Relaxed structures: Ti4AgCu

Films of Ti4AgCu with (110) faces were cut to different thicknesses. Each has the bulk's composition, and bare surfaces. The in-plane lattice was held at the bulk's, and all atoms relaxed.

Ti4AgCu (P4/mmm), relaxed in PBEsol (VASP):
{"group": "P4/mmm", "cell": {"a": 2.902, "c": 11.18}, "sites": [["Ag", "1a", 0, 0, 0], ["Cu", "1d", 0.5, 0.5, 0.5], ["Ti", "2g", 0, 0, 0.3474], ["Ti", "2h", 0.5, 0.5, 0.181]]}

The (110) surface of Ti4AgCu (P4/mmm), 4.1 Å film, relaxed in PBEsol (VASP):
12
Lattice="11.1802 0 0 0 4.1045 0 0 0 15.0522" pbc="T T F"
Ti 2.002 0 6.632
Ti 9.178 0 6.632
Ag 0 2.052 6.553
Ti 3.887 2.052 6.59
Ti 7.293 2.052 6.59
Cu 5.59 0 6.674
Ti 2.002 2.052 8.42
Cu 5.59 2.052 8.378
Ti 9.178 2.052 8.42
Ag 0 0 8.499
Ti 3.887 0 8.462
Ti 7.293 0 8.462

The (110) surface of Ti4AgCu (P4/mmm), 6.2 Å film, relaxed in PBEsol (VASP):
18
Lattice="11.1802 0 0 0 4.1045 0 0 0 17.1045" pbc="T T F"
Ti 3.959 2.052 6.547
Ti 7.221 2.052 6.547
Ti 2.032 0 6.62
Cu 5.59 0 6.628
Ti 9.149 0 6.62
Ag 0 2.052 6.588
Ag 0 0 8.552
Ti 3.917 0 8.552
Ti 7.263 0 8.552
Ti 2.055 2.052 8.552
Cu 5.59 2.052 8.552
Ti 9.125 2.052 8.552
Ti 2.032 0 10.485
Cu 5.59 0 10.477
Ti 9.149 0 10.485
Ag 0 2.052 10.517
Ti 3.959 2.052 10.558
Ti 7.221 2.052 10.558

The (110) surface of Ti4AgCu (P4/mmm), 8.2 Å film, relaxed in PBEsol (VASP):
24
Lattice="11.1802 0 0 0 4.1045 0 0 0 19.1567" pbc="T T F"
Ti 2.014 0 6.564
Ti 9.167 0 6.564
Ag 0 2.052 6.569
Ti 3.948 2.052 6.59
Ti 7.232 2.052 6.59
Cu 5.59 0 6.693
Ti 3.854 0 8.544
Ti 7.326 0 8.544
Ti 2.016 2.052 8.503
Ti 9.164 2.052 8.503
Ag 0 0 8.561
Cu 5.59 2.052 8.566
Cu 5.59 0 10.59
Ag 0 2.052 10.595
Ti 3.854 2.052 10.612
Ti 7.326 2.052 10.612
Ti 2.016 0 10.654
Ti 9.164 0 10.654
Cu 5.59 2.052 12.464
Ag 0 0 12.587
Ti 3.948 0 12.567
Ti 7.232 0 12.567
Ti 2.014 2.052 12.592
Ti 9.167 2.052 12.592
